Computed properties of Hf2MoNbN4 (I-4m2)

This crystal was derived from Hf2TiNbN4 (I-4m2; itself made from NbN by substitution) by replacing Ti by Mo.

How was it computed?
Our DFT code relaxed the cell in r2SCAN, with our DFT code's soft PAW datasets, plane waves to 500 eV, Gaussian smearing of 0.1 eV. A copy was also relaxed with PBEsol (our DFT code) and the machine-learned potential SevenNet-l3i5.

Computing times, on virtual CPUs of a shared Intel Xeon (Granite Rapids) server
Method | k-points | One run
r2SCAN (our DFT code) | 12×12×12 | 3.2 min on 2 CPUs
r2SCAN (VASP) | 12×12×12 | not given
PBEsol (our DFT code) | 12×12×12 | 3.6 min on 1 CPU
r2SCAN+rVV10+SOC (our DFT code) | 12×12×12 | 13 min on 2 CPUs
SevenNet-l3i5 | n/a | under 1 s on 1 CPU
One run is the wall time to compute the 8-atom cell from scratch, at fixed geometry with those k-points, plus any analysis of its bands, orbitals and charges, which differs between methods.

A machine-learned potential finds that this structure, once disturbed, distorts and gains at least 45 meV per atom. The density of states is a broadened average over interpolated bands, and can be 20% or more from the value at the Fermi level itself.

What does the calculation predict?
Formation energy (eV/atom): r2SCAN gives −1.279, PBEsol gives −1.300, SevenNet-l3i5 gives −1.209
Volume per atom (Å³): r2SCAN gives 11.03, PBEsol gives 10.81, SevenNet-l3i5 gives 11.34
Bulk modulus (GPa): SevenNet-l3i5 gives 281
Density of states at E_F (states/eV per atom): r2SCAN gives 0.52, PBEsol gives 0.53

It has no band gap in r2SCAN, and the states at the Fermi level are mainly Mo d and Nb d.

What is known of its stability?
At 0 K, PBEsol finds it unstable, with imaginary vibration at the zone centre (down to 163i cm⁻¹).

Where are the atoms?
The crystal is tetragonal (I-4m2). Its primitive cell in JSON:
{"lattice_angstrom": [[-2.2328, 2.2328, 4.426], [2.2328, -2.2328, 4.426], [2.2328, 2.2328, -4.426]], "species": ["N", "N", "N", "N", "Mo", "Nb", "Hf", "Hf"], "fractional": [[0.7474, 0.7474, 0.0], [0.2526, 0.2526, 0.0], [0.5009, 0.0009, 0.5], [0.9991, 0.4991, 0.5], [0.0, 0.0, 0.0], [0.25, 0.75, 0.5], [0.5, 0.5, 0.0], [0.75, 0.25, 0.5]]}